Relaxed structures: BiS2

Films of BiS2 with (001) faces were cut to different thicknesses. Each has the bulk's composition, and bare surfaces. The in-plane lattice was held at the bulk's, and all atoms relaxed.

BiS2 (C2/m), relaxed in PBE (Quantum ESPRESSO):
{"group": "C2/m", "cell": {"a": 15.935, "b": 4.079, "c": 11.822, "beta": 127.29}, "sites": [["Bi", "4i", 0.1096, 0.5, 0.8971], ["Bi", "4i", 0.2006, 0.5, 0.598], ["S", "4i", 0.0363, 0, 0.4504], ["S", "4i", 0.0788, 0, 0.0401], ["S", "4i", 0.1569, 0.5, 0.3451], ["S", "4i", 0.209, 0, 0.8484]]}

The (001) surface of BiS2 (C2/m), 4.4 Å film, relaxed in PBE (Quantum ESPRESSO):
6
Lattice="4.0792 0 0 -2.0396 7.9671 0 0 0 15.6826" pbc="T T F"
S 0 2.88 6.287
S 0 7.7 7.097
Bi 2.04 4.577 7.336
Bi 0 1.367 8.346
S 0 6.211 8.586
S 2.04 3.064 9.395

The (001) surface of BiS2 (C2/m), 13.2 Å film, relaxed in PBE (Quantum ESPRESSO):
18
Lattice="4.0792 0 0 -2.0396 7.9671 0 0 0 24.5022" pbc="T T F"
S 0 2.35 5.901
Bi 2.04 4.149 6.632
S 0 7.5 6.89
S 0 5.703 7.959
Bi 0 1.092 8.179
S 2.04 2.986 8.908
S 2.04 6.832 10.792
Bi 0 4.951 11.346
S 2.04 1.53 11.793
S 2.04 3.402 12.709
Bi 2.04 7.949 13.156
S 0 6.067 13.71
S 2.04 1.947 15.594
Bi 0 3.84 16.323
S 2.04 7.197 16.543
S 2.04 5.399 17.612
Bi 2.04 0.783 17.87
S 0 2.583 18.601

The (001) surface of BiS2 (C2/m), 22.0 Å film, relaxed in PBE (Quantum ESPRESSO):
30
Lattice="4.0792 0 0 -2.0396 7.9671 0 0 0 33.3217" pbc="T T F"
S 0 2.34 5.578
Bi 2.04 4.142 6.308
S 0 7.493 6.562
S 0 5.693 7.627
Bi 0 1.083 7.851
S 2.04 2.975 8.584
S 2.04 6.77 10.462
Bi 0 4.909 11.027
S 2.04 1.478 11.472
S 2.04 3.343 12.41
Bi 2.04 7.894 12.836
S 0 6.02 13.386
S 2.04 1.537 15.232
Bi 0 3.468 15.705
S 2.04 6.909 16.275
S 2.04 4.979 17.047
Bi 2.04 0.453 17.617
S 0 2.384 18.09
S 0 5.869 19.936
Bi 2.04 3.994 20.486
S 0 0.578 20.912
S 0 2.443 21.85
Bi 0 6.979 22.295
S 2.04 5.118 22.86
S 0 0.946 24.738
Bi 2.04 2.839 25.47
S 0 6.195 25.694
S 0 4.395 26.76
Bi 2.04 7.747 27.014
S 2.04 1.581 27.744
